Relaxed structures from a DFT study of Mg on Be's site in BeO (P63mc)

They can include metastable forms and reference structures, such as a clean host or a free molecule. Learned potentials proposed many of the starting structures, and made any amorphous part.

A periodic cell (Be51MgO52), relaxed in r2SCAN:
104
Lattice="6.7271 6.991 0 -2.6908 9.3213 0 4.0363 2.3303 8.741" pbc="T T T"
Be 2.715 10.878 0.002
Be 1.333 13.183 0.001
Be 4.022 13.226 0.002
O -0.001 6.213 1.646
O -1.347 8.547 1.646
O 1.342 8.545 1.646
O 4.036 8.546 1.646
O 5.386 10.878 1.647
O 1.345 3.882 1.651
O 4.032 3.878 1.654
O 2.692 6.216 1.652
O 5.374 6.216 1.651
O -0.001 10.871 1.652
O 2.696 10.877 1.653
O 4.03 13.21 1.653
O 6.726 8.545 1.828
Be 2.689 3.104 2.19
Be 1.344 5.44 2.182
Be 4.032 5.432 2.191
Be 0 7.767 2.182
Be 2.689 7.77 2.182
Be 5.367 7.763 2.232
Be -1.336 10.09 2.232
Be 1.348 10.095 2.182
Be 4.042 10.098 2.182
Be 6.726 10.112 2.232
Be 2.687 12.429 2.19
Be 5.381 12.432 2.182
Be 4.034 14.764 2.181
O 2.691 3.106 3.848
O 1.346 5.441 3.826
O 4.034 5.429 3.846
O 0 7.764 3.831
O 2.687 7.772 3.829
O 1.349 10.095 3.826
O 4.041 10.095 3.831
O 2.686 12.429 3.845
O 5.382 12.431 3.829
O 4.037 14.763 3.828
O 5.365 7.76 3.864
O 8.085 7.755 3.864
O 6.724 10.117 3.866
Be 1.341 3.895 4.372
Be 4.034 3.881 4.395
Be 2.685 6.221 4.36
Be 5.384 6.212 4.371
Be 1.341 8.544 4.366
Be 4.029 8.543 4.378
Be 6.727 8.546 4.369
Be 0.005 10.865 4.371
Be 2.693 10.866 4.358
Be 5.375 10.883 4.378
Be 4.041 13.21 4.357
Be 6.728 13.205 4.366
Be 5.384 15.527 4.378
O 2.68 6.231 5.999
O 5.399 6.221 6.006
O 1.337 8.549 6.016
O 4.034 8.541 6.023
O 9.413 8.529 6.005
O 6.731 8.55 6.02
O 2.69 10.854 5.997
O 5.371 10.88 6.022
O 8.057 10.889 6.006
O 4.055 13.209 5.996
O 6.733 13.207 6.016
O 5.379 15.525 6.022
O 4.035 3.883 6.084
Be 2.636 3.077 6.532
Be 4.037 5.499 6.53
Be 1.34 10.1 6.548
Be 2.744 12.396 6.525
Be 8.077 12.434 6.548
Be 2.681 7.781 6.552
Be 5.389 7.775 6.552
Be 8.065 7.754 6.551
Be 4.036 10.089 6.553
Be 6.716 10.103 6.551
Be 5.394 12.431 6.553
Be 4.036 14.751 6.552
Be 6.726 14.758 6.554
O 4.035 5.659 8.138
O 9.225 9.987 8.14
O 2.883 12.316 8.135
O 6.716 5.416 8.206
O 8.043 7.722 8.204
O 2.665 7.813 8.203
O 5.4 7.797 8.203
O 4.051 10.066 8.201
O 6.69 10.1 8.202
O 5.435 12.428 8.205
O 8.093 12.43 8.203
O 6.728 14.759 8.206
O 8.062 17.107 8.204
Mg 4.037 3.883 8.689
Be 5.397 6.267 8.732
Be 4.041 8.541 8.735
Be 9.364 8.503 8.734
Be 6.727 8.552 8.737
Be 2.729 10.834 8.731
Be 5.373 10.871 8.735
Be 8.016 10.863 8.73
Be 4.096 13.18 8.734
Be 9.408 13.27 8.732

A periodic cell (Be51MgO52, charge +2), relaxed in r2SCAN:
104
Lattice="6.7271 6.991 0 -2.6908 9.3213 0 4.0363 2.3303 8.741" pbc="T T T"
O 0.005 3.121 0.03
Be 0.007 6.177 0.022
Be 2.679 6.203 0.002
Be 2.71 10.87 0.009
Be 1.351 13.169 0.013
Be 4.027 13.218 0.007
Be 5.263 10.943 0.148
Be 1.475 3.934 0.15
O 6.726 9.083 1.22
O 5.364 6.249 1.648
O -1.349 8.582 1.631
O 3.999 8.57 1.647
O 4.049 3.893 1.682
O 0.003 6.232 1.672
O 2.711 6.247 1.674
O 1.328 8.558 1.653
O 0.034 10.89 1.654
O 2.699 10.893 1.664
O 4.024 13.262 1.657
O 1.433 3.99 1.76
O 5.304 10.993 1.752
Be 2.717 3.125 2.23
Be 4.015 5.42 2.192
Be 1.368 5.51 2.232
Be 5.115 7.679 2.231
Be 0.016 7.76 2.197
Be 2.648 7.794 2.189
Be -1.089 9.997 2.234
Be 1.39 10.105 2.188
Be 4.02 10.132 2.228
Be 6.723 10.341 2.242
Be 2.707 12.442 2.191
Be 5.355 12.512 2.233
Be 4.034 14.792 2.177
O -0.003 7.784 3.841
O 2.689 7.777 3.839
O 5.384 7.782 3.782
O 8.062 7.781 3.781
O 1.344 10.094 3.83
O 6.723 10.112 3.819
O 4.043 14.776 3.82
O 2.703 3.101 3.873
O 4.041 5.426 3.929
O 1.343 5.467 3.862
O 4.033 10.089 3.854
O 2.7 12.424 3.855
O 5.387 12.455 3.864
Be 4.05 3.814 4.344
Be 5.444 6.236 4.338
Be 1.336 3.906 4.368
Be 2.64 6.253 4.357
Be 1.341 8.55 4.385
Be 4.021 8.558 4.391
Be 6.727 8.567 4.35
Be 0.007 10.86 4.366
Be 2.693 10.85 4.364
Be 5.363 10.893 4.383
Be 4.056 13.219 4.366
Be 6.723 13.224 4.398
Be 5.383 15.524 4.378
Be 4.043 5.434 6.002
O 2.699 6.2 6.029
O 5.395 6.198 6.007
O 1.354 8.527 6.032
O 4.044 8.507 6.024
O 6.714 8.524 6.001
O 9.393 8.487 5.985
O 2.698 10.823 5.991
O 5.366 10.867 6.021
O 8.024 10.876 5.994
O 4.08 13.209 5.995
O 6.75 13.205 6.037
O 5.375 15.514 6.018
O 4.039 3.852 6.131
Be 9.241 9.991 6.486
Be 1.343 10.074 6.543
Be 2.868 12.322 6.489
Be 5.378 7.748 6.571
Be 8.044 7.722 6.553
Be 2.695 7.757 6.579
Be 4.047 10.053 6.557
Be 6.683 10.08 6.553
Be 5.424 12.42 6.562
Be 8.072 12.418 6.572
Be 4.049 14.735 6.569
Be 6.734 14.75 6.567
O 9.128 9.924 8.098
O 2.98 12.255 8.1
Mg 4.036 3.708 8.167
O 6.715 5.402 8.231
O 2.689 7.741 8.229
O 5.374 7.712 8.225
O 8.023 7.692 8.21
O 4.055 10.015 8.204
O 6.662 10.068 8.202
O 5.455 12.413 8.21
O 8.104 12.41 8.228
O 6.736 14.753 8.22
O 8.063 17.107 8.2
Be 9.336 8.473 8.715
Be 2.755 10.801 8.713
Be 7.987 10.846 8.725
Be 5.367 10.854 8.733
Be 4.123 13.167 8.73

A periodic cell (Be51MgO52, charge -2), relaxed in r2SCAN:
104
Lattice="6.7271 6.991 0 -2.6908 9.3213 0 4.0363 2.3303 8.741" pbc="T T T"
Mg 0.016 1.442 0.011
Be 2.713 10.864 0.002
Be -1.702 8.754 0.136
Be 5.773 6.442 0.15
O 4.04 8.539 1.644
O 0 10.858 1.644
O 4.029 13.198 1.649
O 1.35 3.889 1.661
O 4.023 3.855 1.66
O 0.008 6.189 1.656
O 2.682 6.205 1.658
O 1.361 8.53 1.659
O 2.699 10.867 1.659
O 5.38 10.888 1.658
O 5.308 6.164 1.767
O -1.27 8.485 1.77
O 6.725 8.641 1.925
Be 2.684 3.083 2.178
Be 1.35 5.437 2.174
Be 4.008 5.406 2.197
Be 0.03 7.737 2.197
Be 5.404 7.744 2.212
Be 2.706 7.756 2.172
Be -1.373 10.063 2.205
Be 1.342 10.078 2.173
Be 4.049 10.084 2.179
Be 2.687 12.428 2.181
Be 5.377 12.44 2.175
Be 4.036 14.784 2.175
Be 6.723 10.146 2.261
O 2.682 3.092 3.84
O 1.348 5.438 3.829
O 2.703 7.756 3.829
O 1.347 10.08 3.819
O 4.043 10.088 3.829
O 2.688 12.419 3.837
O 5.381 12.428 3.827
O 4.036 14.754 3.848
O 4.015 5.407 3.871
O 0.022 7.742 3.857
O 8.086 7.75 3.875
O 5.362 7.754 3.885
O 6.718 10.147 3.896
Be 1.337 3.895 4.377
Be 4.028 3.865 4.393
Be 2.689 6.207 4.373
Be 5.38 6.202 4.373
Be 1.353 8.522 4.363
Be 4.038 8.536 4.388
Be 6.728 8.546 4.365
Be -0.004 10.85 4.376
Be 2.69 10.853 4.36
Be 5.369 10.884 4.396
Be 4.045 13.214 4.352
Be 6.731 13.196 4.374
Be 5.39 15.523 4.377
O 4.037 3.869 6.05
O 2.685 6.208 6.011
O 5.392 6.208 6.019
O 1.348 8.505 5.985
O 4.029 8.531 6.026
O 9.417 8.521 5.991
O 6.725 8.552 6.023
O 2.688 10.846 5.977
O 5.357 10.882 6.027
O 8.043 10.896 5.985
O 4.076 13.217 5.966
O 6.734 13.192 6.015
O 5.393 15.518 6.022
Be 1.34 10.063 6.539
Be 9.351 10.063 6.532
Be 2.762 12.394 6.516
Be 4.042 5.454 6.555
Be 2.688 7.762 6.563
Be 5.388 7.77 6.565
Be 8.078 7.76 6.605
Be 4.013 10.092 6.613
Be 6.707 10.098 6.564
Be 5.389 12.423 6.566
Be 8.075 12.421 6.56
Be 6.73 14.747 6.558
Be 4.048 14.751 6.554
O 2.992 12.385 8.043
O 9.136 10.055 8.063
O 8.055 16.926 8.102
O 6.732 5.424 8.204
O 4.044 5.573 8.164
O 7.993 7.703 8.19
O 2.683 7.755 8.205
O 5.383 7.769 8.207
O 4.068 10.043 8.2
O 6.664 10.092 8.206
O 5.459 12.417 8.211
O 8.085 12.437 8.208
O 6.718 14.721 8.207
Be 5.394 6.241 8.729
Be 6.751 8.527 8.721
Be 4.032 8.564 8.729
Be 5.329 10.842 8.728
Be 7.995 10.853 8.712
Be 4.119 13.187 8.71
Be 9.43 13.227 8.736
Be 8.063 15.51 8.719
Be 5.382 15.555 8.728

A periodic cell (Be51MgO52, charge -1, atomic moments summing to 0.5 μB), relaxed in r2SCAN:
104
Lattice="6.7271 6.991 0 -2.6908 9.3213 0 4.0363 2.3303 8.741" pbc="T T T"
Be 5.528 6.285 0.038
Be -1.502 8.616 0.036
Be 2.712 10.866 0.004
Be 1.355 13.217 0.002
O 4.037 8.536 1.649
O 0 10.863 1.648
O 1.348 3.881 1.662
O 4.032 3.867 1.663
O 0.003 6.2 1.656
O 2.691 6.208 1.659
O 5.348 6.187 1.725
O -1.317 8.516 1.721
O 1.346 8.535 1.658
O 2.699 10.867 1.659
O 5.385 10.875 1.657
O 4.033 13.198 1.652
O 6.726 8.58 1.88
Be 2.688 3.092 2.185
Be 1.348 5.436 2.179
Be 4.026 5.419 2.201
Be 5.384 7.75 2.236
Be 0.006 7.752 2.195
Be 2.695 7.761 2.182
Be -1.351 10.076 2.232
Be 1.345 10.085 2.179
Be 4.046 10.086 2.183
Be 6.725 10.115 2.245
Be 2.69 12.425 2.188
Be 5.38 12.427 2.181
Be 4.035 14.765 2.191
O 2.687 3.098 3.843
O 1.346 5.438 3.828
O 0.009 7.751 3.848
O 2.699 7.76 3.834
O 1.349 10.085 3.824
O 4.041 10.087 3.833
O 2.69 12.423 3.841
O 5.384 12.423 3.83
O 4.039 14.757 3.846
O 4.026 5.418 3.862
O 5.363 7.755 3.886
O 8.087 7.751 3.877
O 6.719 10.125 3.882
Be 1.336 3.893 4.371
Be 4.032 3.873 4.391
Be 2.687 6.208 4.372
Be 5.382 6.203 4.382
Be 1.349 8.527 4.362
Be 4.034 8.539 4.391
Be 6.729 8.543 4.378
Be 0.003 10.857 4.373
Be 2.693 10.858 4.359
Be 5.371 10.877 4.391
Be 4.048 13.21 4.356
Be 6.729 13.198 4.373
Be 5.389 15.525 4.386
O 2.688 6.213 6.011
O 5.394 6.213 6.023
O 1.348 8.514 5.993
O 4.032 8.538 6.036
O 6.733 8.546 6.035
O 9.421 8.526 5.995
O 2.688 10.852 5.985
O 5.358 10.876 6.033
O 8.04 10.894 5.988
O 4.073 13.221 5.977
O 6.733 13.197 6.018
O 5.392 15.53 6.033
O 4.036 3.872 6.056
Be 2.624 3.083 6.517
Be 1.343 10.067 6.527
Be 2.758 12.405 6.509
Be 4.042 5.461 6.557
Be 2.688 7.762 6.563
Be 5.389 7.77 6.569
Be 8.086 7.765 6.589
Be 4.014 10.095 6.592
Be 6.707 10.099 6.564
Be 5.391 12.427 6.562
Be 8.076 12.425 6.556
Be 6.732 14.748 6.558
Be 4.047 14.757 6.557
O 9.149 10.046 8.073
O 2.962 12.38 8.064
O 8.063 16.961 8.123
O 6.74 5.441 8.209
O 4.048 5.563 8.17
O 8.082 7.748 8.226
O 2.685 7.761 8.21
O 5.396 7.784 8.215
O 4.004 10.078 8.224
O 6.656 10.097 8.211
O 5.447 12.422 8.21
O 8.082 12.433 8.207
O 6.722 14.731 8.209
Mg 4.037 3.743 8.732
Be 5.39 6.243 8.737
Be 6.75 8.542 8.737
Be 4.03 8.555 8.739
Be 5.331 10.859 8.739
Be 7.992 10.864 8.72
Be 4.115 13.199 8.719
Be 9.431 13.222 8.737
Be 8.067 15.505 8.729

A periodic cell (Be51MgO52, charge -2), relaxed in r2SCAN:
104
Lattice="6.7271 6.991 0 -2.6908 9.3213 0 4.0363 2.3303 8.741" pbc="T T T"
Be 0.001 6.228 0.002
Be 2.686 6.225 0.006
Be 3.972 8.531 0.004
Be 2.706 10.876 0.009
Be 4.02 13.232 0.01
O 1.355 3.889 1.644
O 4.034 3.85 1.615
O -0.003 6.227 1.648
O 2.695 6.222 1.636
O 5.374 6.219 1.63
O 4.036 8.547 1.638
O -1.354 8.557 1.638
O 1.323 8.563 1.619
O -0.002 10.871 1.643
O 2.687 10.875 1.646
O 5.39 10.886 1.643
O 4.023 13.209 1.648
O 6.749 8.564 1.758
Be 2.687 3.106 2.186
Be 4.031 5.409 2.172
Be 1.356 5.453 2.229
Be -0.009 7.775 2.188
Be 2.672 7.783 2.181
Be 5.39 7.78 2.218
Be -1.344 10.097 2.221
Be 1.346 10.1 2.186
Be 4.043 10.093 2.228
Be 6.732 10.118 2.223
Be 2.688 12.425 2.195
Be 5.381 12.437 2.196
Be 4.019 14.77 2.228
O 4.029 5.272 3.733
O 2.571 7.846 3.748
O 2.674 3.084 3.84
O 1.295 5.42 3.815
O -0.015 7.777 3.826
O 5.483 7.826 3.786
O 1.332 10.119 3.822
O 4.042 10.169 3.81
O 2.688 12.413 3.838
O 5.382 12.434 3.827
O 4.088 14.73 3.81
O 8.095 7.76 3.851
O 6.732 10.123 3.852
Be 1.319 8.56 4.344
Be 2.724 10.848 4.343
Be 4.038 13.239 4.339
Be 6.748 13.199 4.348
Be 1.336 3.934 4.355
Be 4.033 3.851 4.356
Be 6.741 8.563 4.353
Be -0.003 10.867 4.362
Be 5.352 10.869 4.353
Be 5.347 15.514 4.36
Be 3.045 6.418 4.513
Be 4.99 6.418 4.528
Be 4.025 8.081 4.538
O 9.411 8.538 6.005
O 1.338 8.563 6.014
O 6.735 8.559 6.023
O 2.683 10.874 6.001
O 5.371 10.889 6.024
O 8.041 10.885 6.01
O 4.053 13.203 5.999
O 6.704 13.213 6.019
O 5.401 15.53 6.025
O 4.025 3.898 6.079
O 2.576 6.21 6.112
O 5.487 6.21 6.107
O 4.035 8.597 6.124
Be 2.625 3.093 6.519
Be 4.032 5.573 6.502
Be 8.061 7.755 6.542
Be 1.344 10.107 6.537
Be 6.706 10.102 6.542
Be 2.736 12.414 6.51
Be 5.385 12.434 6.535
Be 6.738 14.759 6.539
Be 2.681 7.778 6.567
Be 5.388 7.775 6.57
Be 4.032 10.114 6.552
Be 8.03 12.426 6.562
Be 4.068 14.743 6.552
O 9.226 9.999 8.134
O 2.866 12.334 8.132
O 6.733 5.408 8.219
O 4.034 5.674 8.151
O 8.047 7.726 8.199
O 2.656 7.824 8.232
O 5.402 7.809 8.229
O 4.041 10.093 8.215
O 6.683 10.103 8.2
O 5.424 12.433 8.198
O 8.067 12.418 8.231
O 6.735 14.758 8.199
O 8.058 17.114 8.197
Mg 4.028 3.905 8.632
Be 5.4 6.275 8.732
Be 9.365 8.515 8.735
Be 2.72 10.851 8.737
Be 5.365 10.88 8.732
Be 4.09 13.182 8.734
Be 9.401 13.273 8.735
Be 5.376 15.508 8.732

A periodic cell (Be51MgO52, charge -2), relaxed in r2SCAN:
104
Lattice="6.7271 6.991 0 -2.6908 9.3213 0 4.0363 2.3303 8.741" pbc="T T T"
Be -0.004 6.185 0.001
Be 5.316 6.169 0.016
Be -1.303 8.493 0.02
Be 1.313 8.533 -0.001
Be 3.929 8.534 0.013
Be 0.107 10.856 0.024
Be 2.728 10.865 0.004
Be 1.337 13.177 0.002
Be 4.026 13.181 0.016
O 1.348 3.871 1.659
O 4.036 3.874 1.662
O -0.003 6.195 1.662
O 2.681 6.21 1.651
O 5.369 6.2 1.68
O -1.343 8.522 1.688
O 1.328 8.536 1.664
O 4.006 8.544 1.68
O 0.022 10.873 1.688
O 2.698 10.865 1.665
O 5.392 10.86 1.657
O 4.033 13.176 1.682
O 6.723 8.524 1.784
Be 2.693 3.096 2.209
Be 1.343 5.425 2.196
Be 4.026 5.436 2.188
Be -0.004 7.752 2.212
Be 2.673 7.764 2.204
Be 5.363 7.757 2.221
Be -1.339 10.079 2.224
Be 1.35 10.086 2.213
Be 4.043 10.088 2.194
Be 6.732 10.081 2.219
Be 2.691 12.414 2.209
Be 5.379 12.411 2.205
Be 4.03 14.74 2.198
O 2.687 3.102 3.839
O 1.347 5.434 3.833
O 4.03 5.463 3.807
O -0.009 7.748 3.847
O 8.064 7.739 3.848
O 2.682 7.769 3.837
O 1.346 10.083 3.838
O 4.056 10.083 3.822
O 2.683 12.414 3.836
O 5.382 12.409 3.842
O 4.028 14.744 3.842
O 5.37 7.76 3.858
O 6.731 10.099 3.854
Be 1.354 3.877 4.43
Be 4.032 3.912 4.362
Be 2.681 6.221 4.376
Be 5.384 6.209 4.377
Be 1.335 8.545 4.437
Be 4.029 8.536 4.386
Be 6.727 8.541 4.383
Be 2.7 10.849 4.379
Be -0.011 10.852 4.383
Be 5.386 10.865 4.397
Be 4.022 13.184 4.422
Be 6.724 13.189 4.396
Be 5.375 15.514 4.393
O 4.039 4.063 5.919
O 2.672 6.241 6.005
O 5.409 6.242 6.011
O 1.332 8.473 6.018
O 4.042 8.517 6.026
O 6.713 8.542 6.03
O 9.317 8.47 5.959
O 2.783 10.791 5.954
O 5.381 10.861 6.03
O 8.028 10.901 6.015
O 4.079 13.213 6.011
O 6.723 13.194 6.027
O 5.37 15.506 6.029
Be 4.032 5.516 6.508
Be 8.052 7.735 6.546
Be 8.076 12.399 6.546
Be 4.031 14.707 6.549
Be 2.647 7.79 6.552
Be 5.386 7.769 6.557
Be 4.049 10.07 6.55
Be 6.752 10.111 6.557
Be 5.364 12.427 6.558
Be 6.749 14.761 6.554
Be 3.004 2.903 6.689
Be 2.382 12.226 6.69
Be 1.342 10.565 6.75
O 4.044 5.572 8.147
O 6.729 5.414 8.223
O 8.031 7.705 8.215
O 2.674 7.769 8.223
O 5.39 7.763 8.216
O 4.043 10.033 8.215
O 6.646 10.087 8.22
O 5.467 12.418 8.227
O 8.091 12.425 8.221
O 6.722 14.737 8.229
O 9.106 9.987 8.252
O 2.998 12.314 8.264
O 8.057 17.031 8.327
Mg 4.033 3.742 8.612
Be 5.387 6.22 8.733
Be 6.714 8.542 8.735
Be 9.429 13.218 8.73

A periodic cell (Be111MgO112), relaxed in r2SCAN:
224
Lattice="-1.3454 11.6517 -4.3705 -9.4179 6.991 4.3705 9.4179 -2.3303 8.741" pbc="T T T"
O -1.346 8.55 -2.722
O -2.697 10.875 -2.721
O 0.004 10.875 -2.721
O -4.038 13.201 -2.72
Be -1.346 10.104 -2.188
Be -2.703 12.421 -2.135
O 0.001 3.327 -0.598
O -1.367 5.488 -0.537
O -2.697 7.784 -0.538
O 0 7.785 -0.536
O -4.039 10.099 -0.534
O -1.347 10.105 -0.534
O 1.347 10.101 -0.534
O -5.382 12.426 -0.534
O -2.707 12.419 -0.499
O -6.716 14.746 -0.538
Mg 0.001 1.554 -0.058
Be -1.357 3.951 -0.009
Be -2.702 6.238 0
Be 0 6.237 -0.006
Be -4.038 8.55 -0.001
Be -1.347 8.553 0
Be 1.348 8.552 0
Be -5.38 10.876 0.001
Be -2.695 10.87 0.013
Be 0.002 10.87 0.013
Be -6.723 13.201 -0.001
Be -4.042 13.205 0.013
Be -1.345 13.204 0.007
Be -8.058 15.514 0
Be -5.375 15.529 -0.001
Be -9.368 17.822 -0.01
O -5.377 6.211 1.649
O 0.001 6.218 1.648
O -6.705 8.549 1.631
O -4.029 8.546 1.649
O 4.033 8.544 1.65
O -8.057 10.891 1.632
O 2.683 10.875 1.649
O -9.418 13.21 1.648
O -6.723 13.211 1.649
O -4.031 3.882 1.65
O -1.342 3.889 1.651
O 1.342 3.887 1.651
O -2.691 6.217 1.653
O 2.691 6.216 1.654
O -1.343 8.545 1.652
O 1.345 8.544 1.652
O -5.378 10.877 1.654
O -2.691 10.873 1.66
O -0.003 10.871 1.66
O -4.038 13.207 1.66
O -1.346 13.205 1.659
O -8.07 15.534 1.652
O -5.38 15.538 1.65
O -0.001 1.553 1.822
Be 1.356 0.769 2.236
Be -2.685 3.104 2.183
Be 0 3.119 2.235
Be 2.686 3.102 2.183
Be -4.031 5.435 2.186
Be -1.343 5.443 2.188
Be 1.344 5.441 2.189
Be 4.033 5.432 2.184
Be -5.364 7.766 2.183
Be -2.686 7.77 2.186
Be 0 7.768 2.187
Be 2.688 7.767 2.187
Be -6.724 10.099 2.178
Be -4.034 10.097 2.187
Be -1.347 10.097 2.19
Be 1.341 10.097 2.187
Be 4.02 10.097 2.183
Be -8.066 12.444 2.182
Be -5.382 12.43 2.186
Be -2.691 12.429 2.188
Be -0.002 12.427 2.188
Be -9.418 14.765 2.184
Be -6.723 14.763 2.185
Be -4.039 14.76 2.188
Be -8.068 17.088 2.186
O 4.039 0.778 3.837
O -2.685 3.103 3.837
O 2.688 3.103 3.838
O 5.38 3.105 3.833
O -6.696 5.393 3.834
O -4.02 5.429 3.836
O -1.342 5.438 3.84
O 1.344 5.435 3.84
O 4.025 5.422 3.835
O -7.882 7.658 3.771
O 5.348 7.723 3.834
O -5.327 7.762 3.834
O -2.676 7.768 3.837
O -0.002 7.768 3.839
O 2.677 7.76 3.837
O 6.537 9.989 3.773
O -6.73 10.095 3.834
O -4.035 10.1 3.838
O -1.347 10.098 3.839
O 1.33 10.097 3.838
O 3.983 10.094 3.834
O -5.38 12.428 3.836
O -2.692 12.427 3.839
O -0.001 12.428 3.838
O -8.05 12.478 3.835
O -6.721 14.771 3.836
O -4.037 14.758 3.835
O 1.361 0.767 3.872
O 0 3.124 3.872
Be 4.036 -0.775 4.369
Be 2.697 1.553 4.384
Be 5.38 1.555 4.371
Be -1.348 3.889 4.385
Be 1.348 3.886 4.386
Be 4.033 3.876 4.372
Be -5.362 6.202 4.364
Be -2.683 6.215 4.372
Be 0.002 6.215 4.372
Be 2.686 6.209 4.372
Be 5.368 6.192 4.37
Be -6.663 8.522 4.361
Be -4.012 8.545 4.372
Be -1.341 8.546 4.375
Be 1.339 8.543 4.372
Be 4.017 8.535 4.365
Be 6.676 8.5 4.361
Be -8.059 10.94 4.362
Be -5.381 10.874 4.371
Be -2.691 10.875 4.373
Be -0.006 10.876 4.374
Be 2.667 10.875 4.372
Be 5.318 10.855 4.361
Be -6.714 13.225 4.372
Be -4.037 13.203 4.37
Be -1.346 13.201 4.372
Be 1.345 13.203 4.371
Be -5.379 15.54 4.368
Be -2.69 15.527 4.364
O 6.706 -0.77 6.003
O 2.692 1.554 6.03
O 5.38 1.555 6.024
O -1.348 3.89 6.033
O 1.348 3.888 6.034
O 4.034 3.883 6.023
O 6.723 3.891 6.017
O -5.379 6.213 6.017
O -2.688 6.214 6.024
O 0 6.214 6.026
O 2.689 6.212 6.024
O 5.379 6.213 6.021
O -6.726 8.538 6.021
O -4.032 8.544 6.023
O -1.341 8.543 6.026
O 1.342 8.543 6.024
O 4.033 8.543 6.017
O -5.387 10.87 6.021
O -2.692 10.873 6.023
O -0.001 10.873 6.024
O 2.689 10.873 6.022
O -4.041 13.198 6.019
O -1.346 13.202 6.024
O 1.349 13.197 6.02
O -2.698 15.515 6.003
Be 6.726 0.78 6.549
Be -1.346 14.756 6.549
Be 4.035 0.777 6.556
Be 0 3.107 6.556
Be 2.693 3.106 6.559
Be 5.38 3.109 6.553
Be 8.066 3.124 6.552
Be -4.035 5.438 6.554
Be -1.343 5.441 6.566
Be 1.343 5.44 6.565
Be 4.036 5.436 6.554
Be 6.725 5.442 6.553
Be -5.377 7.765 6.556
Be -2.689 7.768 6.554
Be 0.001 7.764 6.563
Be 2.69 7.767 6.552
Be 5.376 7.766 6.556
Be -4.038 10.097 6.554
Be -1.346 10.098 6.555
Be 1.344 10.098 6.555
Be 4.033 10.094 6.556
Be -2.693 12.425 6.554
Be 0.001 12.425 6.553
Be 2.695 12.424 6.553
Be -4.047 14.745 6.554
O 4.035 0.777 8.206
O 6.733 0.776 8.204
O 0 3.101 8.203
O 2.694 3.105 8.205
O 5.381 3.108 8.206
O -4.036 5.439 8.203
O -1.342 5.441 8.222
O 1.343 5.439 8.221
O 4.037 5.435 8.203
O -2.694 7.772 8.2
O 0.001 7.765 8.22
O 2.695 7.77 8.199
O -1.346 10.101 8.204
O 1.345 10.1 8.203
O -2.692 12.425 8.204
O 0.001 12.428 8.205
O -1.346 14.763 8.204
Be 5.381 1.553 8.74
Be 1.346 3.874 8.734
Be 4.037 3.882 8.739
Be -2.698 6.221 8.733
Be 2.699 6.218 8.733
Be -1.353 8.55 8.732
Be 1.354 8.549 8.733
Be -2.694 10.875 8.738
Be -0.001 10.876 8.737
Be -1.347 13.204 8.739
Be 0.001 6.215 8.766
O 1.351 3.862 10.373
O -1.359 8.562 10.373
O 0 6.215 10.456
Be 2.701 3.093 10.924
Be -1.402 5.405 10.904
Be 1.402 5.404 10.903
Be 0.001 7.834 10.903
